Relaxed structures: MoN

In MoN, one Mo atom in 16 (site 1 of 2) was replaced by Mn or Fe. All runs used one cell of 32 atoms, in which the atoms and the lattice relaxed.

MoN (P63mc), relaxed in r2SCAN+rVV10:
{"group": "P6_3mc", "cell": {"a": 5.723, "c": 5.632}, "sites": [["Mo", "2a", 0, 0, 0.4964], ["Mo", "6c", 0.0279, 0.514, 0.0017], ["N", "2b", "1/3", "2/3", 0.7263], ["N", "6c", 0.1666, 0.3332, 0.2583]]}

Mn substituting for Mo (site 1 of 2) in MoN (P63mc), 1 in 16, relaxed in r2SCAN:
{"group": "P3m1", "cell": {"a": 5.72, "c": 11.213}, "sites": [["Mn", "1a", 0, 0, 0.9905], ["Mo", "1a", 0, 0, 0.243], ["Mo", "1a", 0, 0, 0.4968], ["Mo", "1a", 0, 0, 0.75], ["Mo", "3d", 0.0276, 0.5138, 0.5015], ["Mo", "3d", 0.0302, 0.5151, 0.0011], ["Mo", "3d", 0.5136, 0.0273, 0.7526], ["Mo", "3d", 0.5137, 0.0275, 0.2503], ["N", "1b", "1/3", "2/3", 0.3633], ["N", "1b", "1/3", "2/3", 0.8632], ["N", "1c", "2/3", "1/3", 0.112], ["N", "1c", "2/3", "1/3", 0.6146], ["N", "3d", 0.1644, 0.3288, 0.1252], ["N", "3d", 0.1657, 0.3314, 0.6306], ["N", "3d", 0.3306, 0.1653, 0.884], ["N", "3d", 0.3335, 0.1667, 0.3787]]}

Mn substituting for Mo (site 1 of 2) in MoN (P63mc), 1 in 16, relaxed in PBEsol:
{"group": "P3m1", "cell": {"a": 5.664, "c": 11.195}, "sites": [["Mn", "1a", 0, 0, 0.9882], ["Mo", "1a", 0, 0, 0.2424], ["Mo", "1a", 0, 0, 0.4962], ["Mo", "1a", 0, 0, 0.749], ["Mo", "3d", 0.0205, 0.5103, 0.5017], ["Mo", "3d", 0.0238, 0.5119, 0.0013], ["Mo", "3d", 0.5099, 0.0197, 0.7528], ["Mo", "3d", 0.5101, 0.0202, 0.2505], ["N", "1b", "1/3", "2/3", 0.366], ["N", "1b", "1/3", "2/3", 0.8659], ["N", "1c", "2/3", "1/3", 0.1145], ["N", "1c", "2/3", "1/3", 0.6171], ["N", "3d", 0.1648, 0.3297, 0.1256], ["N", "3d", 0.1659, 0.3318, 0.6295], ["N", "3d", 0.33, 0.165, 0.8825], ["N", "3d", 0.3337, 0.1668, 0.3779]]}

Mn substituting for Mo (site 1 of 2) in MoN (P63mc), 1 in 16, relaxed in r2SCAN+rVV10:
{"group": "P3m1", "cell": {"a": 5.705, "c": 11.203}, "sites": [["Mn", "1a", 0, 0, 0.991], ["Mo", "1a", 0, 0, 0.2434], ["Mo", "1a", 0, 0, 0.4971], ["Mo", "1a", 0, 0, 0.7503], ["Mo", "3d", 0.0267, 0.5134, 0.5014], ["Mo", "3d", 0.0294, 0.5147, 0.001], ["Mo", "3d", 0.5132, 0.0263, 0.7525], ["Mo", "3d", 0.5133, 0.0265, 0.2502], ["N", "1b", "1/3", "2/3", 0.3632], ["N", "1b", "1/3", "2/3", 0.8631], ["N", "1c", "2/3", "1/3", 0.1119], ["N", "1c", "2/3", "1/3", 0.6145], ["N", "3d", 0.1644, 0.3288, 0.1251], ["N", "3d", 0.1658, 0.3316, 0.6306], ["N", "3d", 0.3306, 0.1653, 0.884], ["N", "3d", 0.3336, 0.1668, 0.3786]]}

Mn substituting for Mo (site 1 of 2) in MoN (P63mc), 1 in 16, relaxed in HSE06:
{"group": "P3m1", "cell": {"a": 5.677, "c": 11.142}, "sites": [["Mn", "1a", 0, 0, 0.9961], ["Mo", "1a", 0, 0, 0.2454], ["Mo", "1a", 0, 0, 0.4984], ["Mo", "1a", 0, 0, 0.7515], ["Mo", "3d", 0.0284, 0.5142, 0.5015], ["Mo", "3d", 0.0304, 0.5152, 0.0008], ["Mo", "3d", 0.5139, 0.0278, 0.7519], ["Mo", "3d", 0.514, 0.0279, 0.2506], ["N", "1b", "1/3", "2/3", 0.3638], ["N", "1b", "1/3", "2/3", 0.8633], ["N", "1c", "2/3", "1/3", 0.1128], ["N", "1c", "2/3", "1/3", 0.6145], ["N", "3d", 0.1651, 0.3301, 0.6295], ["N", "3d", 0.1655, 0.331, 0.1239], ["N", "3d", 0.3326, 0.1663, 0.3779], ["N", "3d", 0.3355, 0.1678, 0.8837]]}

Fe substituting for Mo (site 1 of 2) in MoN (P63mc), 1 in 16, spin-polarized, relaxed in r2SCAN:
{"group": "P3m1", "cell": {"a": 5.741, "c": 11.216}, "sites": [["Fe", "1a", 0, 0, 0.9959], ["Mo", "1a", 0, 0, 0.2448], ["Mo", "1a", 0, 0, 0.4978], ["Mo", "1a", 0, 0, 0.7515], ["Mo", "3d", 0.0294, 0.5147, 0.5011], ["Mo", "3d", 0.0298, 0.5149, 0.0011], ["Mo", "3d", 0.5137, 0.0274, 0.2505], ["Mo", "3d", 0.5149, 0.0298, 0.7518], ["N", "1b", "1/3", "2/3", 0.3634], ["N", "1b", "1/3", "2/3", 0.8632], ["N", "1c", "2/3", "1/3", 0.1128], ["N", "1c", "2/3", "1/3", 0.6131], ["N", "3d", 0.1663, 0.3325, 0.6289], ["N", "3d", 0.1664, 0.3328, 0.1283], ["N", "3d", 0.333, 0.1665, 0.3788], ["N", "3d", 0.3369, 0.1685, 0.8804]]}

Fe substituting for Mo (site 1 of 2) in MoN (P63mc), 1 in 16, spin-polarized, relaxed in PBEsol:
{"group": "P3m1", "cell": {"a": 5.673, "c": 11.202}, "sites": [["Fe", "1a", 0, 0, 0.9858], ["Mo", "1a", 0, 0, 0.2421], ["Mo", "1a", 0, 0, 0.4963], ["Mo", "1a", 0, 0, 0.749], ["Mo", "3d", 0.0214, 0.5107, 0.5017], ["Mo", "3d", 0.0229, 0.5114, 0.0018], ["Mo", "3d", 0.5099, 0.0198, 0.2511], ["Mo", "3d", 0.5103, 0.0206, 0.7525], ["N", "1b", "1/3", "2/3", 0.3666], ["N", "1b", "1/3", "2/3", 0.8661], ["N", "1c", "2/3", "1/3", 0.1155], ["N", "1c", "2/3", "1/3", 0.6164], ["N", "3d", 0.1657, 0.3314, 0.6286], ["N", "3d", 0.1665, 0.3329, 0.1278], ["N", "3d", 0.3333, "1/6", 0.3784], ["N", "3d", 0.3361, 0.1681, 0.8805]]}

Fe substituting for Mo (site 1 of 2) in MoN (P63mc), 1 in 16, spin-polarized, relaxed in r2SCAN+rVV10:
{"group": "P3m1", "cell": {"a": 5.724, "c": 11.21}, "sites": [["Fe", "1a", 0, 0, 0.9954], ["Mo", "1a", 0, 0, 0.2449], ["Mo", "1a", 0, 0, 0.498], ["Mo", "1a", 0, 0, 0.7515], ["Mo", "3d", 0.0285, 0.5143, 0.5011], ["Mo", "3d", 0.0292, 0.5146, 0.0011], ["Mo", "3d", 0.5134, 0.0267, 0.2504], ["Mo", "3d", 0.5144, 0.0288, 0.7518], ["N", "1b", "1/3", "2/3", 0.3634], ["N", "1b", "1/3", "2/3", 0.8631], ["N", "1c", "2/3", "1/3", 0.1127], ["N", "1c", "2/3", "1/3", 0.6131], ["N", "3d", 0.1663, 0.3325, 0.629], ["N", "3d", 0.1664, 0.3327, 0.1282], ["N", "3d", 0.3332, 0.1666, 0.3788], ["N", "3d", 0.3367, 0.1683, 0.8806]]}

Fe substituting for Mo (site 1 of 2) in MoN (P63mc), 1 in 16, spin-polarized, relaxed in HSE06:
{"group": "P3m1", "cell": {"a": 5.707, "c": 11.143}, "sites": [["Fe", "1a", 0, 0, 0.9963], ["Mo", "1a", 0, 0, 0.2464], ["Mo", "1a", 0, 0, 0.4983], ["Mo", "1a", 0, 0, 0.751], ["Mo", "3d", 0.0295, 0.5147, 0.0016], ["Mo", "3d", 0.0305, 0.5153, 0.5011], ["Mo", "3d", 0.5144, 0.0288, 0.2509], ["Mo", "3d", 0.5154, 0.0308, 0.7516], ["N", "1b", "1/3", "2/3", 0.3641], ["N", "1b", "1/3", "2/3", 0.8643], ["N", "1c", "2/3", "1/3", 0.1141], ["N", "1c", "2/3", "1/3", 0.6134], ["N", "3d", 0.1663, 0.3327, 0.6279], ["N", "3d", 0.1665, 0.333, 0.1283], ["N", "3d", 0.3322, 0.1661, 0.3784], ["N", "3d", 0.337, 0.1685, 0.8792]]}
